Relaxed structures: Ni6BBi2

A uniaxial stress strained Ni6BBi2 along [110]. Positive strain is tensile. Indices refer to the conventional cell of the ordered crystal (Fm-3m). The atoms and the rest of the lattice relaxed, so that the only stress is the imposed one.

Ni6BBi2 (Fm-3m), -1% uniaxial strain along [110], relaxed in r2SCAN (VASP):
{"group": "Immm", "cell": {"a": 5.439, "b": 5.535, "c": 7.782}, "sites": [["B", "2a", 0, 0, 0], ["Bi", "4j", 0, 0.5, 0.2503], ["Ni", "4i", 0, 0, 0.2535], ["Ni", "8n", 0.2467, 0.245, 0.5]]}

Ni6BBi2 (Fm-3m), -1% uniaxial strain along [110], relaxed in PBEsol (VASP):
{"group": "Immm", "cell": {"a": 5.412, "b": 5.507, "c": 7.743}, "sites": [["B", "2a", 0, 0, 0], ["Bi", "4j", 0, 0.5, 0.2509], ["Ni", "4i", 0, 0, 0.2545], ["Ni", "8n", 0.2462, 0.2436, 0.5]]}

Ni6BBi2 (Fm-3m), -0.5% uniaxial strain along [110], relaxed in r2SCAN (VASP):
{"group": "Immm", "cell": {"a": 5.467, "b": 5.516, "c": 7.775}, "sites": [["B", "2a", 0, 0, 0], ["Bi", "4j", 0, 0.5, 0.2502], ["Ni", "4i", 0, 0, 0.2537], ["Ni", "8n", 0.2465, 0.2455, 0.5]]}

Ni6BBi2 (Fm-3m), -0.5% uniaxial strain along [110], relaxed in PBEsol (VASP):
{"group": "Immm", "cell": {"a": 5.439, "b": 5.487, "c": 7.737}, "sites": [["B", "2a", 0, 0, 0], ["Bi", "4j", 0, 0.5, 0.2505], ["Ni", "4i", 0, 0, 0.2547], ["Ni", "8n", 0.2457, 0.2444, 0.5]]}

Ni6BBi2 (Fm-3m), +0.5% uniaxial strain along [110], relaxed in r2SCAN (VASP):
{"group": "Immm", "cell": {"a": 5.474, "b": 5.522, "c": 7.763}, "sites": [["B", "2a", 0, 0, 0], ["Bi", "4j", 0, 0.5, 0.2503], ["Ni", "4i", 0, 0, 0.254], ["Ni", "8n", 0.2468, 0.2458, 0.5]]}

Ni6BBi2 (Fm-3m), +0.5% uniaxial strain along [110], relaxed in PBEsol (VASP):
{"group": "Immm", "cell": {"a": 5.447, "b": 5.494, "c": 7.724}, "sites": [["B", "2a", 0, 0, 0], ["Bi", "4j", 0, 0.5, 0.2504], ["Ni", "4i", 0, 0, 0.255], ["Ni", "8n", 0.2459, 0.2446, 0.5]]}

Ni6BBi2 (Fm-3m), +1% uniaxial strain along [110], relaxed in r2SCAN (VASP):
{"group": "Immm", "cell": {"a": 5.458, "b": 5.549, "c": 7.754}, "sites": [["B", "2a", 0, 0, 0], ["Bi", "4j", 0, 0.5, 0.2503], ["Ni", "4i", 0, 0, 0.2543], ["Ni", "8n", 0.2473, 0.2456, 0.5]]}

Ni6BBi2 (Fm-3m), +1% uniaxial strain along [110], relaxed in PBEsol (VASP):
{"group": "Immm", "cell": {"a": 5.43, "b": 5.521, "c": 7.715}, "sites": [["B", "2a", 0, 0, 0], ["Bi", "4j", 0, 0.5, 0.2508], ["Ni", "4i", 0, 0, 0.2553], ["Ni", "8n", 0.2466, 0.2442, 0.5]]}

Ni6BBi2 (Fm-3m), +1% uniaxial strain along [110], other dimensions held, relaxed in r2SCAN (VASP):
{"group": "Immm", "cell": {"a": 5.494, "b": 5.549, "c": 7.77}, "sites": [["B", "2a", 0, 0, 0], ["Bi", "4j", 0, 0.5, 0.2502], ["Ni", "4i", 0, 0, 0.2541], ["Ni", "8n", 0.2474, 0.2464, 0.5]]}

Ni6BBi2 (Fm-3m), +1% uniaxial strain along [110], other dimensions held, relaxed in PBEsol (VASP):
{"group": "Immm", "cell": {"a": 5.467, "b": 5.521, "c": 7.731}, "sites": [["B", "2a", 0, 0, 0], ["Bi", "4j", 0, 0.5, 0.2504], ["Ni", "4i", 0, 0, 0.2551], ["Ni", "8n", 0.2465, 0.2452, 0.5]]}
